Relaxed structures: TaWCO

In TaWCO, every Ta atom was replaced by V, Nb or Mo. Each began in the structure of TaWCO, and the atoms and the lattice relaxed within its symmetry.

MoWCO (P3m1), held on the lattice of TaWCO, relaxed in PBE (VASP):
{"group": "P3m1", "cell": {"a": 3.031, "c": 6.476}, "sites": [["C", "1b", "1/3", "2/3", 0.0266], ["Mo", "1b", "1/3", "2/3", 0.3333], ["O", "1c", "2/3", "1/3", 0.5268], ["W", "1c", "2/3", "1/3", 0.8633]]}
